Relaxed structures: InAlPSb

In InAlPSb, every Al atom was replaced by B or Ga. Each began in the structure of InAlPSb, and the atoms and the lattice relaxed within its symmetry.

InAlPSb (P2221), relaxed in r2SCAN (VASP):
{"group": "P222_1", "cell": {"a": 6.023, "b": 6.029, "c": 6.004}, "sites": [["Al", "2c", 0, 0.2824, 0.25], ["In", "2d", 0.5, 0.2704, 0.75], ["P", "2b", 0.2303, 0.5, 0.5], ["Sb", "2a", 0.2272, 0, 0]]}

InAlPSb (P2221), relaxed in optPBE-vdW (VASP):
{"group": "P222_1", "cell": {"a": 6.101, "b": 6.102, "c": 6.07}, "sites": [["Al", "2a", 0.2834, 0, 0.5], ["In", "2b", 0.2691, 0.5, 0], ["P", "2d", 0.5, 0.2294, 0.25], ["Sb", "2c", 0, 0.2256, 0.75]]}

InAlPSb (P2221), relaxed in PBE0-1/3 (VASP):
{"group": "P222_1", "cell": {"a": 5.991, "b": 5.998, "c": 5.974}, "sites": [["Al", "2c", 0, 0.2814, 0.25], ["In", "2d", 0.5, 0.2705, 0.75], ["P", "2b", 0.2315, 0.5, 0.5], ["Sb", "2a", 0.2282, 0, 0]]}

InBPSb (P2221), unstable to distortion according to a learned potential, relaxed in PBEsol (VASP):
{"group": "P222_1", "cell": {"a": 4.742, "b": 7.388, "c": 4.803}, "sites": [["B", "2a", 0.2834, 0, 0.5], ["In", "2b", 0.3288, 0.5, 0], ["P", "2d", 0.5, 0.1437, 0.25], ["Sb", "2c", 0, 0.1895, 0.75]]}

InBPSb (P2221), unstable to distortion according to a learned potential, relaxed in optPBE-vdW (VASP) (doubtful: it relaxed to a cell whose proportions differ from the given one's by over 8%):
{"group": "P222_1", "cell": {"a": 4.775, "b": 7.941, "c": 4.824}, "sites": [["B", "2a", 0.2899, 0, 0.5], ["In", "2b", 0.3066, 0.5, 0], ["P", "2d", 0.5, 0.1399, 0.25], ["Sb", "2c", 0, 0.1746, 0.75]]}

InGaPSb (P2221), relaxed in r2SCAN (VASP):
{"group": "P222_1", "cell": {"a": 6.017, "b": 6.038, "c": 5.983}, "sites": [["Ga", "2a", 0.2767, 0, 0.5], ["In", "2b", 0.2747, 0.5, 0], ["P", "2d", 0.5, 0.2292, 0.25], ["Sb", "2c", 0, 0.2316, 0.75]]}

InGaPSb (P2221), relaxed in PBEsol (VASP):
{"group": "P222_1", "cell": {"a": 5.994, "b": 6.011, "c": 5.959}, "sites": [["Ga", "2a", 0.2778, 0, 0.5], ["In", "2b", 0.2747, 0.5, 0], ["P", "2d", 0.5, 0.2297, 0.25], ["Sb", "2c", 0, 0.231, 0.75]]}

InGaPSb (P2221), relaxed in optPBE-vdW (VASP):
{"group": "P222_1", "cell": {"a": 6.114, "b": 6.13, "c": 6.076}, "sites": [["Ga", "2a", 0.2774, 0, 0.5], ["In", "2b", 0.2737, 0.5, 0], ["P", "2d", 0.5, 0.2301, 0.25], ["Sb", "2c", 0, 0.2313, 0.75]]}

InGaPSb (P2221), relaxed in PBE0-1/3 (VASP):
{"group": "P222_1", "cell": {"a": 5.984, "b": 6.005, "c": 5.958}, "sites": [["Ga", "2a", 0.2765, 0, 0.5], ["In", "2b", 0.2741, 0.5, 0], ["P", "2d", 0.5, 0.2304, 0.25], ["Sb", "2c", 0, 0.232, 0.75]]}

InGaPSb (P2221), held on the lattice of InAlPSb, relaxed in r2SCAN (VASP):
{"group": "P222_1", "cell": {"a": 6.022, "b": 6.029, "c": 6.004}, "sites": [["Ga", "2c", 0, 0.2766, 0.25], ["In", "2d", 0.5, 0.2747, 0.75], ["P", "2b", 0.2292, 0.5, 0.5], ["Sb", "2a", 0.2316, 0, 0]]}

InGaPSb (P2221), held on the lattice of InAlPSb, relaxed in PBEsol (VASP):
{"group": "P222_1", "cell": {"a": 5.992, "b": 6.013, "c": 5.989}, "sites": [["Ga", "2c", 0, 0.2777, 0.25], ["In", "2d", 0.5, 0.2745, 0.75], ["P", "2b", 0.2299, 0.5, 0.5], ["Sb", "2a", 0.2309, 0, 0]]}

InGaPSb (P2221), held on the lattice of InAlPSb, relaxed in optPBE-vdW (VASP):
{"group": "P222_1", "cell": {"a": 6.1, "b": 6.101, "c": 6.07}, "sites": [["Ga", "2c", 0, 0.2773, 0.25], ["In", "2d", 0.5, 0.2741, 0.75], ["P", "2b", 0.2299, 0.5, 0.5], ["Sb", "2a", 0.2313, 0, 0]]}
